Relaxed structures: La2ZrTiSi2

Superlattices of La2ZrTiSi2 and La2ZrTiGe2 were built with (110) interfaces. Each has n planes of Si and then n of Ge, and n was varied. Each stands free: its atoms and lattice relaxed, so the two kinds of layer share one in-plane lattice. The two pure crystals are given unstrained, in the same structure.

La2ZrTiSiGe (P2221), 1 + 1 superlattice, relaxed in PBEsol (VASP):
{"group": "P222_1", "cell": {"a": 5.915, "b": 7.935, "c": 5.915}, "sites": [["Ge", "2c", 0, 0.2285, 0.25], ["La", "2c", 0, 0.3538, 0.75], ["La", "2d", 0.5, 0.3566, 0.25], ["Si", "2d", 0.5, 0.2236, 0.75], ["Ti", "2a", 0.2528, 0, 0.5], ["Zr", "2a", 0.2511, 0, 0]]}

La2ZrTiSiGe (P222), 2 + 2 superlattice, relaxed in PBEsol (VASP):
{"group": "P222", "cell": {"a": 5.929, "b": 7.933, "c": 11.801}, "sites": [["Ge", "4u", 0.2495, 0.229, 0.6251], ["La", "4u", 0.2497, 0.3555, 0.8769], ["La", "4u", 0.2504, 0.3549, 0.373], ["Si", "4u", 0.2505, 0.2228, 0.1248], ["Ti", "1b", 0.5, 0, 0], ["Ti", "1f", 0.5, 0, 0.5], ["Ti", "2q", 0, 0, 0.2485], ["Zr", "1a", 0, 0, 0], ["Zr", "1d", 0, 0, 0.5], ["Zr", "2r", 0.5, 0, 0.2493]]}

La2ZrTiGe2 (P-4m2), relaxed in PBEsol (VASP):
{"group": "P-4m2", "cell": {"a": 4.185, "c": 8.016}, "sites": [["Ge", "2g", 0, 0.5, 0.7716], ["La", "2g", 0, 0.5, 0.3543], ["Ti", "1a", 0, 0, 0], ["Zr", "1b", 0.5, 0.5, 0]]}
